Trigonal V2Sn3S7Se3 from first principles

This crystal was modelled from Ti2Sn3S7Se3 (P3m1; itself made from SnS2 by substitution) by replacing Ti by V.

rVV10: plane-wave DFT (our DFT code), gave the structure
HSE06+D3(BJ): hybrid DFT (our DFT code), relaxed for itself

Computing times, on virtual CPUs of a shared AMD EPYC server
Method | k-points | One run
rVV10 (our DFT code) | 11×11×1 | 1.9 min on 1 CPU
r2SCAN+D3(BJ) (our DFT code) | 11×11×1 | 2 min on 1 CPU
TASK (VASP) | 11×11×1 | not given
HSE06+D3(BJ) (our DFT code) | 10×10×1 | 3.1 min on 12 CPUs
PBEsol+DMFT (w2dynamics) | 10×10×1 | not given
One run is the wall time to compute the 15-atom cell from scratch, at fixed geometry with those k-points, plus any analysis of its bands, orbitals and charges, which differs between methods. DMFT's k-points and times are for primitive cells, which can have fewer atoms, and one run covers its bands and all the iterations of its loop.

A machine-learned potential finds that this structure, once disturbed, distorts and gains at least 6 meV per atom. The formation energy's elemental references include the S8 molecule. HSE06+D3(BJ) (our DFT code): In tests on layered crystals, this functional made a layer's own lattice about 1% too small, and put the layers about 3% too close. HSE06+D3(BJ) tends to make a metal's bands too wide and its moments too large, so a GGA is often nearer to measurement. The density of states is a broadened average over interpolated bands, and can be 20% or more from the value at the Fermi level itself. Bulk V2Sn3S7Se3 was computed with parallel spins. At its relaxed geometry under rVV10, one antiparallel start ends within 15 meV per magnetic atom, so the true order is left open. The geometry comes from the rVV10 functional, which tends to make lattice constants too large, by up to about 3%.

The crystal is trigonal, P3m1 (No. 156), with a = 3.640 Å, c = 29.420 Å. Its sites are S 1b (1/3, 2/3, 0.2508), 1c (2/3, 1/3, 0.3503), 1b (1/3, 2/3, 0.4538), 1c (2/3, 1/3, 0.5536), 1b (1/3, 2/3, 0.6573), 1b (1/3, 2/3, 0.8500), 1c (2/3, 1/3, 0.9456); V 1a (0, 0, 0.9868), 1a (0, 0, 0.8088); Se 1b (1/3, 2/3, 0.0394), 1c (2/3, 1/3, 0.1411), 1c (2/3, 1/3, 0.7562); Sn 1a (0, 0, 0.1988), 1a (0, 0, 0.4020), 1a (0, 0, 0.6054).

Method | Formation energy (eV/atom) | Spin moment per atom (μB) | Volume per atom (Å³) | Density of states within 0.4 eV of E_F (states/eV per atom)
rVV10 | −0.544 | 0.14 | 22.51 | 0.40
HSE06+D3(BJ) | −0.693 | 0.13 | 20.70 | 0.08

It has no band gap in rVV10, and the states at the Fermi level are mainly V d. It has none in HSE06+D3(BJ) either. Local-orbital LDA in the program CP2K has no result, as it didn't converge within the allowed steps. Dynamical mean-field theory (PBEsol+DMFT in w2dynamics; U = 4.9 eV and J = 0.64 eV on V d; a static U of 3 eV on S p and 3 eV on Se p) describes the paramagnet at 600 K. Such results depend on U and J, and some true Mott insulators stay metals. The paramagnet is a metal whose quasiparticles are damped, so its mass enhancement is rough. It has a mass enhancement of 2.1 and unscreened d moments of up to 1.2 μB.

At 0 K, rVV10 finds it unstable, with imaginary vibration at the zone centre (down to 80i cm⁻¹).